Relaxed structures: AgAlTe2

In AgAlTe2, one Ag atom in 10 was replaced by Y or Er. All runs used one cell of 40 atoms, in which the atoms and the lattice relaxed.

Y substituting for Ag in AgAlTe2 (I-42d), 1 in 10, spin-polarized, relaxed in r2SCAN:
{"group": "I-4", "cell": {"a": 14.377, "c": 12.136}, "sites": [["Ag", "2b", 0, 0, 0.5], ["Ag", "8g", 0.0983, 0.7013, 0.0007], ["Ag", "8g", 0.1031, 0.2029, 0.2489], ["Al", "2a", 0, 0, 0], ["Al", "2c", 0, 0.5, 0.25], ["Al", "8g", 0.1003, 0.1935, 0.7536], ["Al", "8g", 0.1013, 0.7026, 0.4966], ["Te", "8g", 0.0431, 0.8556, 0.876], ["Te", "8g", 0.048, 0.3313, 0.6203], ["Te", "8g", 0.0545, 0.8458, 0.3726], ["Te", "8g", 0.0547, 0.36, 0.1243], ["Te", "8g", 0.2403, 0.2537, 0.8763], ["Y", "2d", 0, 0.5, 0.75]]}

Y substituting for Ag in AgAlTe2 (I-42d), 1 in 10, spin-polarized, relaxed in PBEsol:
{"group": "I-4", "cell": {"a": 14.176, "c": 12.152}, "sites": [["Ag", "2b", 0, 0, 0.5], ["Ag", "8g", 0.0967, 0.6995, 0.9978], ["Ag", "8g", 0.1029, 0.2027, 0.2499], ["Al", "2a", 0, 0, 0], ["Al", "2c", 0, 0.5, 0.25], ["Al", "8g", 0.1011, 0.1926, 0.7551], ["Al", "8g", 0.1035, 0.7028, 0.4955], ["Te", "8g", 0.0459, 0.8541, 0.8754], ["Te", "8g", 0.0483, 0.3315, 0.6201], ["Te", "8g", 0.0522, 0.8477, 0.3732], ["Te", "8g", 0.0529, 0.357, 0.1251], ["Te", "8g", 0.244, 0.25, 0.8776], ["Y", "2d", 0, 0.5, 0.75]]}
